Relaxed structures: Mn6SnBi

One point defect at a time was put into Mn6SnBi: Mn vacancy (10-fold site); Mn vacancy (12-fold site). The perfect cell has 24 atoms. Its lattice was held, and the atoms relaxed.

A neutral Mn vacancy (10-fold site) in Mn6SnBi (P-6m2), 24-atom cell, spin-polarized, relaxed in PBE:
23
Lattice="5.5365 0 4.3328 -2.7683 4.7948 4.3328 -2.7683 -4.7948 4.3328" pbc="T T T"
Mn -1.248 0.71 2.146
Mn -0.045 -1.402 2.189
Mn 1.102 0.605 2.164
Mn -2.768 -3.338 4.333
Mn -1.28 -0.711 4.29
Mn 1.279 -0.731 4.305
Mn 0 1.407 4.325
Bi -2.768 1.625 4.333
Mn 4.273 -0.725 4.352
Bi -0.011 -3.146 4.486
Sn -2.704 -1.605 6.506
Sn 2.704 -1.605 6.493
Mn -1.275 0.758 6.53
Mn 1.275 0.758 6.469
Sn 0 3.186 6.499
Bi 0.011 -3.146 8.512
Mn -4.273 -0.725 8.647
Mn -1.279 -0.731 8.694
Mn 1.28 -0.711 8.709
Mn 0 1.407 8.674
Mn 0.045 -1.402 10.809
Mn -1.102 0.605 10.834
Mn 1.248 0.71 10.852

A neutral Mn vacancy (12-fold site) in Mn6SnBi (P-6m2), 24-atom cell, spin-polarized, relaxed in PBE:
23
Lattice="5.5365 0 4.3328 -2.7683 4.7948 4.3328 -2.7683 -4.7948 4.3328" pbc="T T T"
Mn 0 -1.372 2.181
Mn -1.218 0.713 2.198
Mn 1.249 0.684 2.227
Bi -0.126 -3.19 4.329
Mn 1.281 -0.735 4.345
Mn -1.137 -0.618 4.332
Mn 0.063 1.443 4.307
Bi -2.768 1.595 4.333
Mn -1.45 3.995 4.308
Sn -2.751 -1.627 6.384
Mn 0 -1.414 6.499
Mn -1.228 0.712 6.528
Mn 1.228 0.712 6.471
Sn 0 3.166 6.499
Sn 2.751 -1.627 6.615
Bi 0.126 -3.19 8.67
Mn -1.281 -0.735 8.654
Mn 1.137 -0.618 8.667
Mn -0.063 1.443 8.691
Mn 1.45 3.995 8.691
Mn 0 -1.372 10.817
Mn -1.249 0.684 10.772
Mn 1.218 0.713 10.801
